Crystal record: AgPtCo2Cd3Sn3 (Pm)

AgPtCo2Cd3Sn3 was built from Pt2Ni2Cd3Sn3 (Pm; itself made from Ni2In3 by substitution) by replacing 50% of the Pt by Ag in an ordered pattern, then replacing Ni by Co.

Structure relaxed by PBE in our DFT code. Relaxed separately: the machine-learned potential PET-OMat-S.

Computing times, on virtual CPUs of a shared Intel Xeon (Granite Rapids) server
Method | k-points | One run
PBE (our DFT code) | 6×8×4 | 4 min on 2 CPUs
r2SCAN (VASP) | 6×8×4 | not given
PET-OMat-S | n/a | under 1 s on 1 CPU
One run is the wall time to compute the 10-atom cell from scratch, at fixed geometry with those k-points, plus any analysis of its bands, orbitals and charges, which differs between methods.

The density of states is a broadened average over interpolated bands, and can be 20% or more from the value at the Fermi level itself. The properties listed below are for a state with no moment on Co.

The crystal is monoclinic, Pm (No. 6), with a = 5.467 Å, b = 4.474 Å, c = 8.058 Å, β = 90.4°. Its sites are Co 1a (0.893, 0, 0.661), 1b (0.839, 1/2, 0.191); Cd 1b (0.665, 1/2, 0.867), 1a (0.992, 0, 0.003), 1b (0.329, 1/2, 0.161); Sn 1a (0.403, 0, 0.658), 1a (0.637, 0, 0.288), 1b (0.932, 1/2, 0.500); Ag 1b (0.163, 1/2, 0.816); Pt 1a (0.147, 0, 0.355).

At 0 K, PET-OMat-S finds no imaginary vibration in a supercell of 40 atoms.

Property | Method and value
Formation energy (eV/atom) | PBE gives −0.026, PET-OMat-S gives −0.036
Volume per atom (Å³) | PBE gives 19.71, PET-OMat-S gives 19.74
Bulk modulus (GPa) | PET-OMat-S gives 87
Density of states at E_F (states/eV per atom) | PBE gives 0.53

It has no band gap in PBE.